Relaxed structures: HgO

In HgO, a fraction x of the Hg atoms was replaced by Mg. Every composition used one cell of 12 atoms with 6 of these sites, and the atoms and the lattice relaxed.

HgO (C2), relaxed in r2SCAN+D3(BJ) (VASP):
{"group": "C2", "cell": {"a": 6.207, "b": 3.585, "c": 8.745, "beta": 90.0}, "sites": [["Hg", "2a", 0, 0.7506, 0], ["Hg", "4c", 0.1247, 0.1247, 0.6667], ["O", "2b", 0, 0.4702, 0.5], ["O", "4c", 0.2352, 0.7649, 0.8333]]}

HgO (C2), relaxed in rev-vdW-DF2 (VASP):
{"group": "C2", "cell": {"a": 6.275, "b": 3.624, "c": 8.781, "beta": 90.01}, "sites": [["Hg", "2a", 0, 0.7489, 0], ["Hg", "4c", 0.1256, 0.1255, 0.6667], ["O", "2b", 0, 0.4705, 0.5], ["O", "4c", 0.2353, 0.7648, 0.8333]]}

MgHg2O3 (P1), relaxed in rev-vdW-DF2 (VASP):
12
Lattice="-3.3469 0.0245 -0.1339 -0.0441 5.9967 -0.3579 1.3698 -2.5101 -8.3949" pbc="T T T"
Hg -0.989 -0.25 -8.488
O -0.148 3.006 -7.241
O -1.75 0.506 -6.695
Hg -2.279 4.188 -6.041
Mg -0.096 1.371 -5.944
O -0.983 4.739 -4.511
O 0.479 2.081 -4.161
Mg -1.074 3.137 -3.194
Hg -2.574 0.264 -3.147
O -2.824 4.327 -2.321
O -1.172 1.695 -1.646
Hg -0.458 5.01 -0.537

Mg2HgO3 (C2/m), relaxed in rev-vdW-DF2 (VASP):
{"group": "C2/m", "cell": {"a": 16.513, "b": 3.132, "c": 5.621, "beta": 109.73}, "sites": [["Hg", "4i", 0.0927, 0, 0.9204], ["Mg", "4i", 0.0849, 0.5, 0.42], ["Mg", "4i", 0.248, 0.5, 0.2611], ["O", "2b", 0, 0.5, 0], ["O", "2c", 0, 0, 0.5], ["O", "4i", 0.1684, 0, 0.3617], ["O", "4i", 0.1828, 0.5, 0.8077]]}

Mg5HgO6 (C2/m), relaxed in r2SCAN+D3(BJ) (VASP):
{"group": "C2/m", "cell": {"a": 15.913, "b": 3.034, "c": 5.296, "beta": 109.02}, "sites": [["Hg", "2c", 0, 0, 0.5], ["Mg", "2b", 0, 0.5, 0], ["Mg", "4i", 0.1692, 0.5, 0.5027], ["Mg", "4i", 0.1723, 0, 0.0106], ["O", "4i", 0.0881, 0, 0.236], ["O", "4i", 0.0991, 0.5, 0.7916], ["O", "4i", 0.2482, 0, 0.7415]]}

Mg5HgO6 (C2/m), relaxed in rev-vdW-DF2 (VASP):
{"group": "C2/m", "cell": {"a": 16.077, "b": 3.066, "c": 5.349, "beta": 109.07}, "sites": [["Hg", "2c", 0, 0, 0.5], ["Mg", "2b", 0, 0.5, 0], ["Mg", "4i", 0.1689, 0.5, 0.5026], ["Mg", "4i", 0.1722, 0, 0.0102], ["O", "4i", 0.0881, 0, 0.2357], ["O", "4i", 0.0991, 0.5, 0.7914], ["O", "4i", 0.2482, 0, 0.7416]]}

MgO (Fm-3m), relaxed in r2SCAN+D3(BJ) (VASP):
{"group": "Fm-3m", "cell": {"a": 4.175}, "sites": [["Mg", "4b", 0, 0, 0.5], ["O", "4a", 0, 0, 0]]}
